Relaxed structures: CaY2Te3

Films of CaY2Te3 with (11-20) faces were cut to different thicknesses. Each has the bulk's composition, and bare surfaces. Indices refer to the conventional cell of the ordered crystal (P-3m1). On the cubic axes of the simpler crystal in which Ca and Y aren't told apart, (11-20) is of the type {110}. The in-plane lattice was held at the bulk's, and all atoms relaxed.

CaY2Te3 (P-3m1), relaxed in PBEsol:
{"group": "P-3m1", "cell": {"a": 4.349, "c": 10.609}, "sites": [["Ca", "1a", 0, 0, 0], ["Te", "1b", 0, 0, 0.5], ["Te", "2d", "1/3", "2/3", 0.827], ["Y", "2d", "1/3", "2/3", 0.3455]]}

The (11-20) surface of CaY2Te3 (P-3m1), 4.4 Å film, relaxed in r2SCAN:
12
Lattice="10.7514 0 0 0 7.6453 0 0 0 15.1751" pbc="T T F"
Te 5.376 3.823 6.007
Te 1.883 1.136 6.338
Te 8.869 6.509 6.338
Ca 0 3.823 6.776
Y 6.971 1.299 7.032
Y 3.78 6.346 7.032
Y 3.78 2.524 8.143
Y 6.971 5.122 8.143
Ca 0 0 8.399
Te 8.869 2.686 8.838
Te 1.883 4.959 8.838
Te 5.376 0 9.168

The (11-20) surface of CaY2Te3 (P-3m1), 4.4 Å film, relaxed in PBEsol:
12
Lattice="10.6086 0 0 0 7.532 0 0 0 15.1751" pbc="T T F"
Te 5.304 3.766 6.013
Te 1.864 1.131 6.34
Te 8.744 6.401 6.34
Ca 0 3.766 6.785
Y 6.88 1.261 7.022
Y 3.728 6.271 7.022
Y 3.728 2.505 8.153
Y 6.88 5.027 8.153
Ca 0 0 8.39
Te 8.744 2.635 8.835
Te 1.864 4.897 8.835
Te 5.304 0 9.162

The (11-20) surface of CaY2Te3 (P-3m1), 6.5 Å film, relaxed in r2SCAN:
18
Lattice="10.7514 0 0 0 7.6453 0 0 0 17.3502" pbc="T T F"
Te 1.86 1.226 6.378
Te 5.376 3.823 6.396
Te 8.892 6.42 6.378
Ca 0 3.823 6.548
Y 7.101 1.272 6.771
Y 3.65 6.373 6.771
Ca 0 0 8.675
Te 5.376 0 8.675
Y 3.647 2.448 8.675
Te 8.939 2.633 8.675
Te 1.813 5.013 8.675
Y 7.104 5.197 8.675
Y 7.101 1.272 10.579
Y 3.65 6.373 10.579
Ca 0 3.823 10.803
Te 1.86 1.226 10.972
Te 5.376 3.823 10.954
Te 8.892 6.42 10.972

The (11-20) surface of CaY2Te3 (P-3m1), 6.5 Å film, relaxed in PBEsol:
18
Lattice="10.6086 0 0 0 7.532 0 0 0 17.3502" pbc="T T F"
Te 1.838 1.208 6.399
Te 5.304 3.766 6.413
Te 8.771 6.324 6.399
Ca 0 3.766 6.567
Y 7.01 1.256 6.78
Y 3.599 6.276 6.78
Ca 0 0 8.675
Te 5.304 0 8.675
Y 3.594 2.426 8.675
Te 8.823 2.59 8.675
Te 1.786 4.942 8.675
Y 7.014 5.106 8.675
Y 7.01 1.256 10.571
Y 3.599 6.276 10.571
Ca 0 3.766 10.783
Te 5.304 3.766 10.938
Te 1.838 1.208 10.952
Te 8.771 6.324 10.952

The (11-20) surface of CaY2Te3 (P-3m1), 8.7 Å film, relaxed in r2SCAN:
24
Lattice="10.7514 0 0 0 7.6453 0 0 0 19.5253" pbc="T T F"
Te 5.376 3.823 6.23
Te 1.864 1.237 6.285
Te 8.887 6.408 6.285
Ca 0 3.823 6.663
Y 6.896 1.119 6.764
Y 3.855 6.526 6.764
Ca 0 0 8.474
Y 3.658 2.483 8.478
Y 7.094 5.163 8.478
Te 8.874 2.537 8.684
Te 1.877 5.108 8.684
Te 5.376 0 8.996
Te 5.376 3.823 10.53
Te 1.877 1.286 10.841
Te 8.874 6.36 10.841
Y 7.094 1.34 11.048
Y 3.658 6.305 11.048
Ca 0 3.823 11.051
Y 3.855 2.703 12.761
Y 6.896 4.942 12.761
Ca 0 0 12.862
Te 8.887 2.585 13.24
Te 1.864 5.06 13.24
Te 5.376 0 13.296

The (11-20) surface of CaY2Te3 (P-3m1), 8.7 Å film, relaxed in PBEsol:
24
Lattice="10.6086 0 0 0 7.532 0 0 0 19.5253" pbc="T T F"
Te 1.878 1.178 6.3
Te 5.304 3.766 6.288
Te 8.731 6.354 6.3
Ca 0 3.766 6.677
Y 6.895 1.216 6.917
Y 3.714 6.316 6.917
Ca 0 0 8.464
Y 3.585 2.448 8.509
Y 7.024 5.084 8.509
Te 8.815 2.551 8.756
Te 1.794 4.981 8.756
Te 5.304 0 8.991
Te 5.304 3.766 10.534
Te 1.794 1.215 10.77
Te 8.815 6.317 10.77
Y 7.024 1.318 11.017
Y 3.585 6.214 11.017
Ca 0 3.766 11.061
Y 3.714 2.55 12.608
Y 6.895 4.982 12.608
Ca 0 0 12.848
Te 5.304 0 13.237
Te 8.731 2.588 13.225
Te 1.878 4.944 13.225

The (11-20) surface of CaY2Te3 (P-3m1), 10.9 Å film, relaxed in r2SCAN:
30
Lattice="10.7514 0 0 0 7.6453 0 0 0 21.7004" pbc="T T F"
Te 1.859 1.216 6.306
Te 5.376 3.823 6.296
Te 8.892 6.43 6.306
Ca 0 3.823 6.56
Y 7.025 1.244 6.799
Y 3.727 6.402 6.799
Ca 0 0 8.532
Y 3.67 2.443 8.471
Y 7.081 5.202 8.471
Te 8.905 2.612 8.652
Te 1.847 5.033 8.652
Te 5.376 0 8.818
Te 1.823 1.279 10.85
Y 7.144 1.269 10.85
Ca 0 3.823 10.85
Te 5.376 3.823 10.85
Y 3.607 6.377 10.85
Te 8.929 6.366 10.85
Te 5.376 0 12.883
Te 8.905 2.612 13.049
Te 1.847 5.033 13.049
Ca 0 0 13.168
Y 3.67 2.443 13.23
Y 7.081 5.202 13.23
Y 7.025 1.244 14.901
Y 3.727 6.402 14.901
Ca 0 3.823 15.14
Te 1.859 1.216 15.395
Te 5.376 3.823 15.404
Te 8.892 6.43 15.395

The (11-20) surface of CaY2Te3 (P-3m1), 10.9 Å film, relaxed in PBEsol:
30
Lattice="10.6086 0 0 0 7.532 0 0 0 21.7004" pbc="T T F"
Te 1.851 1.195 6.363
Te 5.304 3.766 6.359
Te 8.758 6.337 6.363
Ca 0 3.766 6.598
Y 6.951 1.241 6.865
Y 3.657 6.291 6.865
Y 3.611 2.431 8.534
Y 6.998 5.101 8.534
Ca 0 0 8.571
Te 8.811 2.58 8.688
Te 1.798 4.952 8.688
Te 5.304 0 8.852
Te 1.801 1.256 10.85
Y 7.069 1.277 10.85
Ca 0 3.766 10.85
Te 5.304 3.766 10.85
Y 3.539 6.255 10.85
Te 8.808 6.276 10.85
Te 5.304 0 12.848
Te 8.811 2.58 13.012
Te 1.798 4.952 13.012
Ca 0 0 13.13
Y 3.611 2.431 13.166
Y 6.998 5.101 13.166
Y 6.951 1.241 14.835
Y 3.657 6.291 14.835
Ca 0 3.766 15.102
Te 1.851 1.195 15.337
Te 5.304 3.766 15.342
Te 8.758 6.337 15.337
